Magnetic moments of Zr2Co12P7 (P-6)

The starting structure is Materials Project mp-972631.

Method
VASP relaxed the atoms and the lattice in PBE, with PBE PAW potentials (P, Co, Zr_sv), a 520 eV cutoff, Gaussian smearing of 0.1 eV and 4×4×8 k-points along the computed cell's own vectors. The spins are collinear and spin–orbit coupling is left out, so no moment has an orbital part. An atom's moment is the part within a sphere round it, so the atoms' moments needn't add up to the cell's. In a test, such moments on V to Ni lay typically 0.2 to 0.4 μB from measured ordered moments.

Computing times, on virtual CPUs of a shared Intel Xeon server
Method | k-points | Work | Runs | Total CPU time
PBE (VASP) | 4×4×8 | 1 cell of 21 atoms, relaxed | 4 | 4.3 h
A total includes any relaxation, mostly from another method's geometry, and further runs for band edges, spin states, other properties or references, whose cells and meshes can differ.

The PBE formation energy is against the pure elements, each relaxed by the same method, and has no fitted corrections. In a test on known compounds, such values lay typically 0.05 eV per atom from measured enthalpies, and over 0.18 in one case of ten. It doesn't show whether the crystal is stable against other compounds.

Structure
The crystal is hexagonal, P-6 (No. 174), with a = 8.906 Å, c = 3.548 Å. These and the sites are of the conventional cell, and the computed one has 21 atoms.

Element | Site | Position | Spin moment in PBE (μB)
P | 3k | 0.2601, 0.0435, 1/2 | 0.00
P | 1e | 2/3, 1/3, 0 | −0.02
P | 3j | 0.0761, 0.6256, 0 | 0.00
Co | 3j | 0.1046, 0.3960, 0 | 0.34
Co | 3k | 0.2280, 0.2795, 1/2 | 0.30
Co | 3j | 0.3909, 0.2147, 0 | 0.36
Co | 3k | 0.5326, 0.0973, 1/2 | 0.78
Zr | 1a | 0, 0, 0 | 0.08
Zr | 1d | 1/3, 2/3, 1/2 | 0.05

Results
Net spin moment of the 21-atom cell: PBE gives 5.33 μB
Formation energy: PBE gives −0.806 eV/atom
Volume: PBE gives 11.61 Å³ per atom

In PBE the state given has parallel spins, and no gap or one of under 0.1 eV. Its spins started with sizes of 2.5 μB on Co. The crystal was first relaxed from a start with parallel spins, and two other patterns of signs were then tried at that geometry. Both ended with much the same moments as the first. An order that wasn't tried may lie lower. The relaxation kept the symmetry of the atoms and their starting spins. Any distortions of under 0.02 Å were then averaged out.